TaPbGe2 (P-4m2)

This crystal was built from SnSiGe2 (P-4m2; itself made from SiGe by substitution) by replacing Si by Pb, then replacing Sn by Ta.

How was it computed?
The geometry is from PBEsol (VASP, 500 eV cutoff) under symmetry constraints. Values from the machine-learned potential PET-OMAD-S follow a separate relaxation.

Computing times, on virtual CPUs of a shared server
Method | k-points | One run
PBEsol (VASP) | 8×8×6 | 62 s on 1 CPU
rSCAN (VASP) | 8×8×6 | 2.6 min on 1 CPU
PET-OMAD-S | n/a | under 1 s on 1 CPU
One run is the wall time to compute the 4-atom cell from scratch, at fixed geometry with those k-points, plus any analysis of its bands, orbitals and charges, which differs between methods.

A machine-learned potential finds that this structure, once disturbed, distorts and gains at least 410 meV per atom. The density of states is a broadened average over interpolated bands, and can be 20% or more from the value at the Fermi level itself. The Fermi velocity is from interpolated bands, which at times puts it 10 to 20% too low.

Where are the atoms?
The crystal is tetragonal (P-4m2). Its primitive cell in extended XYZ format, in Å:
4
Lattice="0 -3.1125 3.1125 0 3.1125 3.1125 -5.8459 0 0" pbc="T T T"
Pb 0 0 0
Ge -1.732 -1.556 1.556
Ge -4.114 1.556 1.556
Ta -2.923 0 3.112

What does the calculation predict?
Method | Formation energy (eV/atom) | Volume per atom (Å³) | Density of states at E_F (states/eV per atom) | Mean Fermi velocity (10⁵ m/s)
PBEsol | 0.708 | 28.32 | 0.62 | 4.7
PET-OMAD-S | 0.676 | 28.41 | n/a | n/a

It has no band gap in PBEsol.

What is known of its stability?
At 0 K, PET-OMAD-S finds almost no stiffness against one strain. In PBEsol it is unstable against its elements.